Relaxed structures: Sc3Pd7

In Sc3Pd7, one Pd atom in 21 (site 4 of 4) was replaced by Co, Zn or Cd. All runs used one cell of 30 atoms, in which the atoms and the lattice relaxed.

Sc3Pd7 (P-1), relaxed in PBEsol:
{"group": "P-1", "cell": {"a": 4.007, "b": 5.564, "c": 7.518, "alpha": 76.66, "beta": 74.56, "gamma": 89.99}, "sites": [["Pd", "1c", 0, 0.5, 0], ["Pd", "2i", 0.2029, 0.1229, 0.5943], ["Pd", "2i", 0.396, 0.6813, 0.208], ["Pd", "2i", 0.4029, 0.186, 0.1942], ["Sc", "1a", 0, 0, 0], ["Sc", "2i", 0.1887, 0.6277, 0.6224]]}

Sc3Pd7 (P-1), relaxed in r2SCAN:
{"group": "P-1", "cell": {"a": 4.044, "b": 5.607, "c": 7.581, "alpha": 76.36, "beta": 74.54, "gamma": 89.99}, "sites": [["Pd", "1c", 0, 0.5, 0], ["Pd", "2i", 0.203, 0.1259, 0.5942], ["Pd", "2i", 0.3954, 0.6789, 0.2093], ["Pd", "2i", 0.4033, 0.1841, 0.1934], ["Sc", "1a", 0, 0, 0], ["Sc", "2i", 0.1885, 0.6304, 0.6227]]}

Sc3Pd7 (P-1), relaxed in HSE06:
{"group": "P-1", "cell": {"a": 4.051, "b": 5.614, "c": 7.596, "alpha": 76.25, "beta": 74.54, "gamma": 89.98}, "sites": [["Pd", "1c", 0, 0.5, 0], ["Pd", "2i", 0.2034, 0.1279, 0.5934], ["Pd", "2i", 0.3942, 0.6758, 0.2117], ["Pd", "2i", 0.4043, 0.1829, 0.1913], ["Sc", "1a", 0, 0, 0], ["Sc", "2i", 0.1878, 0.6334, 0.6241]]}

Sc3Pd7 (P-1), relaxed in HISS:
{"group": "P-1", "cell": {"a": 4.055, "b": 5.615, "c": 7.593, "alpha": 76.05, "beta": 74.52, "gamma": 89.99}, "sites": [["Pd", "1c", 0, 0.5, 0], ["Pd", "2i", 0.2036, 0.1298, 0.5929], ["Pd", "2i", 0.3933, 0.673, 0.2135], ["Pd", "2i", 0.4049, 0.181, 0.1902], ["Sc", "1a", 0, 0, 0], ["Sc", "2i", 0.1876, 0.6359, 0.6245]]}

Co substituting for Pd (site 4 of 4) in Sc3Pd7 (P-1), 1 in 21, spin-polarized, relaxed in PBEsol:
30
Lattice="-1.346 -3.9998 5.3847 7.2248 -2.0004 0.0233 -1.3468 7.9996 5.3844" pbc="T T T"
Pd 2.81 0.003 0.673
Pd 1.028 1.993 1.7
Sc 4.012 -1.997 2.02
Pd 6.542 -1.984 2.693
Sc 1.887 -0.002 3.391
Sc 1.879 3.998 3.387
Pd 4.799 -0.006 3.645
Pd 4.813 -4 3.737
Pd 0.324 -1.996 4.384
Pd 0.304 1.995 4.389
Pd 0.309 5.999 4.389
Pd 3.112 1.999 4.736
Pd 3.135 -2.032 4.77
Sc 5.862 -5.973 5.419
Sc 5.861 -2.024 5.412
Sc 5.878 1.997 5.4
Pd 1.415 -0.006 6.062
Pd 1.417 4.001 6.051
Co 4.197 -4.003 6.397
Pd 4.226 0.008 6.396
Pd 4.224 3.993 6.415
Pd -0.275 1.997 7.106
Pd -0.27 6.011 7.1
Sc 2.663 -2.008 7.402
Sc 2.651 2.003 7.408
Pd 5.192 -2.021 8.073
Pd -2.017 4.003 8.079
Sc 0.541 4.004 8.766
Pd 3.457 0.006 9.074
Pd 1.782 2.033 10.154

Co substituting for Pd (site 4 of 4) in Sc3Pd7 (P-1), 1 in 21, spin-polarized, relaxed in r2SCAN (doubtful):
30
Lattice="-1.3997 -4.0594 5.405 7.3018 -2.0312 -0.0303 -1.4018 8.1206 5.4058" pbc="T T T"
Pd 2.864 -0.006 0.716
Pd 1.024 2.035 1.692
Sc 3.995 -2.104 2.02
Pd 6.584 -2.015 2.623
Sc 1.877 -0.004 3.393
Sc 1.858 4.089 3.393
Pd 4.794 -0.001 3.565
Pd 4.857 -4.072 3.729
Pd 0.3 -2.029 4.401
Pd 0.256 2.044 4.369
Pd 0.288 6.078 4.403
Pd 3.101 2.043 4.693
Pd 3.142 -2.068 4.76
Sc -1.374 0.048 5.37
Sc 5.887 2.025 5.353
Sc -1.345 8.079 5.401
Pd 1.367 0.027 6.072
Pd 1.368 4.037 6.072
Co 4.221 -4.063 6.37
Pd 4.219 0.021 6.356
Pd 4.223 4.041 6.401
Pd -0.338 2.036 7.121
Pd -0.317 6.08 7.137
Sc 2.583 -1.966 7.403
Sc 2.631 2.038 7.402
Pd 5.168 -2.041 8.016
Pd -2.092 4.058 8.11
Sc 0.472 4.038 8.824
Pd 3.43 0.012 9.061
Pd 1.757 2.049 10.183

Zn substituting for Pd (site 4 of 4) in Sc3Pd7 (P-1), 1 in 21, relaxed in PBEsol:
30
Lattice="-1.3873 -4.0333 5.3636 7.2529 -2.0172 -0.0252 -1.3885 8.0655 5.3625" pbc="T T T"
Pd 2.856 -0.009 0.724
Pd 1.012 2.026 1.652
Sc 3.938 -2.135 2.041
Pd 6.539 -2.013 2.599
Sc 1.875 -0.011 3.356
Sc 1.849 4.076 3.355
Pd 4.755 0.002 3.536
Pd 4.856 -4.052 3.738
Pd 0.262 2.037 4.304
Pd 0.324 -2.022 4.358
Pd 0.306 6.032 4.356
Pd 3.133 -2.044 4.747
Pd 3.076 2.035 4.668
Sc -1.34 0.082 5.309
Sc 5.847 2.01 5.311
Sc -1.292 7.99 5.349
Pd 1.352 0.04 6.008
Pd 1.355 4.002 6.009
Pd 4.177 0.028 6.315
Zn 4.194 -4.039 6.354
Pd 4.187 4.007 6.371
Pd -0.345 2.026 7.044
Pd -0.318 6.028 7.067
Sc 2.532 -1.913 7.376
Sc 2.608 2.027 7.363
Pd 5.129 -2.018 7.941
Pd -2.072 4.027 8.046
Sc 0.478 3.998 8.753
Pd 3.423 0.016 9.011
Pd 1.764 2.024 10.135

Zn substituting for Pd (site 4 of 4) in Sc3Pd7 (P-1), 1 in 21, relaxed in r2SCAN:
30
Lattice="-1.4163 -4.0742 5.3964 7.313 -2.0385 -0.0496 -1.4186 8.1483 5.3959" pbc="T T T"
Pd 2.886 -0.012 0.742
Pd 1.012 2.048 1.665
Sc 3.967 -2.167 2.026
Pd 6.584 -2.034 2.584
Sc 1.876 -0.013 3.382
Sc 1.846 4.122 3.38
Pd 4.77 0.002 3.515
Pd 4.886 -4.095 3.743
Pd 0.239 2.06 4.33
Pd 0.313 -2.043 4.39
Pd 0.289 6.092 4.389
Pd 3.153 -2.07 4.749
Pd 3.084 2.059 4.663
Sc -1.367 0.09 5.338
Sc 5.873 2.029 5.315
Sc -1.314 8.068 5.382
Pd 1.336 0.049 6.052
Pd 1.337 4.038 6.052
Pd 4.195 0.033 6.32
Zn 4.213 -4.081 6.371
Pd 4.206 4.043 6.384
Pd -0.37 2.05 7.094
Pd -0.339 6.087 7.118
Sc 2.527 -1.925 7.39
Sc 2.612 2.051 7.382
Pd 5.14 -2.038 7.958
Pd -2.114 4.068 8.097
Sc 0.448 4.036 8.817
Pd 3.417 0.017 9.036
Pd 1.755 2.047 10.173

Cd substituting for Pd (site 4 of 4) in Sc3Pd7 (P-1), 1 in 21, relaxed in PBEsol:
30
Lattice="-1.3928 -4.047 5.3849 7.2774 -2.0242 -0.0264 -1.3936 8.0953 5.3856" pbc="T T T"
Pd 2.813 -0.011 0.72
Pd 1.069 2.041 1.681
Sc 3.931 -2.154 2.05
Pd 6.572 -2.051 2.63
Sc 1.875 -0.005 3.365
Sc 1.853 4.088 3.367
Pd 4.763 0.009 3.602
Pd 4.872 -4.07 3.689
Pd 0.264 2.051 4.319
Pd 0.31 -2.033 4.383
Pd 0.309 6.053 4.379
Pd 3.119 -2.016 4.739
Pd 3.085 2.045 4.69
Sc -1.322 0.119 5.323
Sc 5.866 2.019 5.34
Sc -1.283 7.985 5.358
Pd 1.362 0.048 6.024
Pd 1.36 4.013 6.034
Cd 4.223 -4.05 6.366
Pd 4.191 0.025 6.352
Pd 4.204 4.024 6.383
Pd -0.34 2.04 7.077
Pd -0.322 6.038 7.106
Sc 2.531 -1.901 7.42
Sc 2.616 2.03 7.385
Pd 5.16 -1.989 8.006
Pd -2.077 4.039 8.077
Sc 0.481 4.012 8.801
Pd 3.436 0.015 9.047
Pd 1.749 1.996 10.139

Cd substituting for Pd (site 4 of 4) in Sc3Pd7 (P-1), 1 in 21, relaxed in r2SCAN:
30
Lattice="-1.4242 -4.0898 5.4182 7.3385 -2.0465 -0.0539 -1.4261 8.1821 5.4196" pbc="T T T"
Pd 2.841 -0.013 0.74
Pd 1.074 2.064 1.696
Sc 3.957 -2.187 2.033
Pd 6.617 -2.077 2.614
Sc 1.874 -0.007 3.391
Sc 1.848 4.136 3.392
Pd 4.774 0.01 3.581
Pd 4.901 -4.115 3.687
Pd 0.238 2.076 4.344
Pd 0.295 -2.056 4.417
Pd 0.292 6.116 4.413
Pd 3.136 -2.04 4.739
Pd 3.09 2.069 4.683
Sc -1.351 0.133 5.35
Sc 5.89 2.039 5.343
Sc -1.305 8.061 5.391
Pd 1.342 0.058 6.067
Pd 1.339 4.05 6.076
Cd 4.243 -4.094 6.378
Pd 4.206 0.03 6.357
Pd 4.221 4.062 6.393
Pd -0.367 2.065 7.127
Pd -0.346 6.098 7.16
Sc 2.522 -1.913 7.433
Sc 2.617 2.055 7.403
Pd 5.17 -2.006 8.022
Pd -2.123 4.082 8.129
Sc 0.448 4.052 8.868
Pd 3.428 0.015 9.07
Pd 1.737 2.018 10.174

Cd substituting for Pd (site 4 of 4) in Sc3Pd7 (P-1), 1 in 21, relaxed in HSE06:
30
Lattice="-1.4364 -4.1002 5.419 7.3569 -2.0517 -0.0656 -1.4379 8.2045 5.4216" pbc="T T T"
Pd 2.86 -0.015 0.751
Pd 1.088 2.071 1.707
Sc 3.97 -2.204 2.015
Pd 6.629 -2.083 2.6
Sc 1.864 -0.01 3.402
Sc 1.834 4.152 3.401
Pd 4.758 0.009 3.551
Pd 4.899 -4.126 3.672
Pd 0.214 2.085 4.344
Pd 0.279 -2.063 4.421
Pd 0.276 6.131 4.416
Pd 3.137 -2.056 4.731
Pd 3.082 2.083 4.665
Sc -1.355 0.148 5.346
Sc 5.891 2.044 5.331
Sc -1.306 8.07 5.39
Pd 1.338 0.064 6.07
Pd 1.334 4.058 6.079
Pd 4.217 0.036 6.34
Cd 4.26 -4.106 6.372
Pd 4.234 4.071 6.383
Pd -0.37 2.073 7.138
Pd -0.345 6.113 7.172
Sc 2.522 -1.91 7.416
Sc 2.625 2.063 7.383
Pd 5.166 -2.008 8.007
Pd -2.14 4.092 8.132
Sc 0.419 4.063 8.882
Pd 3.412 0.018 9.05
Pd 1.727 2.027 10.167

Cd substituting for Pd (site 4 of 4) in Sc3Pd7 (P-1), 1 in 21, relaxed in HISS:
30
Lattice="-1.4463 -4.1045 5.4132 7.3558 -2.0544 -0.0796 -1.4482 8.2148 5.417" pbc="T T T"
Pd 2.866 -0.018 0.756
Pd 1.09 2.074 1.714
Sc 3.969 -2.211 1.994
Pd 6.623 -2.086 2.579
Sc 1.853 -0.014 3.404
Sc 1.821 4.16 3.404
Pd 4.738 0.009 3.518
Pd 4.885 -4.131 3.652
Pd 0.193 2.09 4.342
Pd 0.265 -2.065 4.422
Pd 0.26 6.137 4.417
Pd 3.067 2.087 4.641
Pd 3.132 -2.063 4.716
Sc -1.363 0.157 5.339
Sc 5.877 2.047 5.31
Sc -1.312 8.074 5.385
Pd 1.327 0.069 6.064
Pd 1.321 4.061 6.074
Pd 4.212 0.041 6.312
Cd 4.258 -4.111 6.353
Pd 4.229 4.072 6.359
Pd -0.376 2.077 7.141
Pd -0.351 6.119 7.175
Sc 2.508 -1.909 7.388
Sc 2.619 2.068 7.356
Pd 5.148 -2.009 7.98
Pd -2.154 4.098 8.126
Sc 0.396 4.069 8.882
Pd 3.386 0.02 9.018
Pd 1.711 2.034 10.147
